Relaxed structures: Mg3PdAl3Ge2

In Mg3PdAl3Ge2, every Pd atom was replaced by Cu, Zn or Ag. Each began in the structure of Mg3PdAl3Ge2, and the atoms and the lattice relaxed within its symmetry.

Mg3PdAl3Ge2 (P-62m), relaxed in revTPSS (VASP):
{"group": "P-62m", "cell": {"a": 6.711, "c": 3.989}, "sites": [["Al", "3g", 0, 0.2441, 0.5], ["Ge", "2d", "1/3", "2/3", 0.5], ["Mg", "3f", 0, 0.5942, 0], ["Pd", "1a", 0, 0, 0]]}

Mg3CuAl3Ge2 (P-62m), relaxed in revTPSS (VASP):
{"group": "P-62m", "cell": {"a": 6.671, "c": 3.975}, "sites": [["Al", "3g", 0, 0.2396, 0.5], ["Cu", "1a", 0, 0, 0], ["Ge", "2d", "1/3", "2/3", 0.5], ["Mg", "3f", 0, 0.5981, 0]]}

Mg3ZnAl3Ge2 (P-62m), relaxed in revTPSS (VASP):
{"group": "P-62m", "cell": {"a": 6.693, "c": 4.071}, "sites": [["Al", "3g", 0, 0.2442, 0.5], ["Ge", "2d", "1/3", "2/3", 0.5], ["Mg", "3f", 0, 0.5899, 0], ["Zn", "1a", 0, 0, 0]]}

Mg3AgAl3Ge2 (P-62m), relaxed in PBEsol (our DFT code):
{"group": "P-62m", "cell": {"a": 6.759, "c": 4.119}, "sites": [["Ag", "1a", 0, 0, 0], ["Al", "3g", 0, 0.2477, 0.5], ["Ge", "2d", "1/3", "2/3", 0.5], ["Mg", "3f", 0, 0.5888, 0]]}

Mg3AgAl3Ge2 (P-62m), relaxed in revTPSS (VASP):
{"group": "P-62m", "cell": {"a": 6.722, "c": 4.111}, "sites": [["Ag", "1a", 0, 0, 0], ["Al", "3g", 0, 0.2476, 0.5], ["Ge", "2d", "1/3", "2/3", 0.5], ["Mg", "3f", 0, 0.5868, 0]]}
